Crystal record: TlCdCrI6 (P312)

TlCdCrI6 was built from TlCdCrCl6 (P312) by replacing Cl by I.

VASP relaxed the cell in PBEsol, with PBE PAW potentials (Cr_pv, Cd, I, Tl_d), a 520 eV cutoff, Gaussian smearing of 0.02 eV. That geometry also served for the hybrid HSE06 (VASP). A copy was also relaxed with the machine-learned potential SevenNet-0.

Computing times, on virtual CPUs of a shared Intel Xeon server
Method | k-points | One run
PBEsol (VASP) | 4×4×4 | not given
rSCAN (GPAW) | 4×4×4 | 19 min on 8 CPUs
rMS-RPBEl (VASP) | 4×4×4 | not given
sX-LDA (VASP) | 2×2×2 | not given
HSE06 (VASP) | 2×2×2 | not given
SevenNet-0 | n/a | under 1 s on 1 CPU
PBEsol+DMFT (w2dynamics) | 4×6×6 | not given
One run is the wall time to compute the 9-atom cell from scratch, at fixed geometry with those k-points, plus any analysis of its bands, orbitals and charges, which differs between methods. Semilocal runs correct the energies, forces and stresses of HSE06 (VASP) for a coarse k-mesh, and a single run's time leaves them out. DMFT's k-points and times are for primitive cells, which can have fewer atoms, and one run covers its bands and all the iterations of its loop.

Spin-orbit coupling is left out of the properties listed below, though the crystal holds I and Tl. The formation energy's elemental references include the I2 molecule. The HSE06 k-mesh is coarse, which can put its gap about 0.05 eV off. The spins were started parallel, and another order may lie lower.

Band gap (eV): PBEsol gives 0.89, HSE06 gives 1.59
Formation energy (eV/atom): PBEsol gives −0.651, SevenNet-0 gives −0.665
Spin moment per atom (μB): PBEsol gives 0.33, HSE06 gives 0.33
Volume per atom (Å³): PBEsol gives 38.01, SevenNet-0 gives 41.39

In PBEsol the valence edge is mainly I p; the conduction edge is mainly Cr d. Dynamical mean-field theory (PBEsol+DMFT in w2dynamics; U = 5.7 eV and J = 0.7 eV on Cr d; a static U of 3 eV on I p) describes the paramagnet at 600 K. Such results depend on U and J, and a gap is typically 0.6 eV off. The paramagnet is an insulator, whose states are 17% Cr d just below the gap and 45% just above. It has a gap of about 1.2 eV and unscreened d moments of up to 3.3 μB.

At 0 K, SevenNet-0 finds no imaginary vibration in a supercell of 72 atoms.

The crystal is trigonal (P312). Its primitive cell in JSON:
{"lattice_angstrom": [[7.3499, 0.0, 0.0], [-3.6749, 6.3652, 0.0], [0.0, 0.0, 7.3124]], "species": ["I", "I", "I", "I", "I", "I", "Cr", "Cd", "Tl"], "fractional": [[0.3805, 0.0255, 0.2809], [0.9745, 0.355, 0.2809], [0.645, 0.6195, 0.2809], [0.9745, 0.6195, 0.7191], [0.645, 0.0255, 0.7191], [0.3805, 0.355, 0.7191], [0.6667, 0.3333, 0.5], [0.3333, 0.6667, 0.5], [0.0, 0.0, 0.0]]}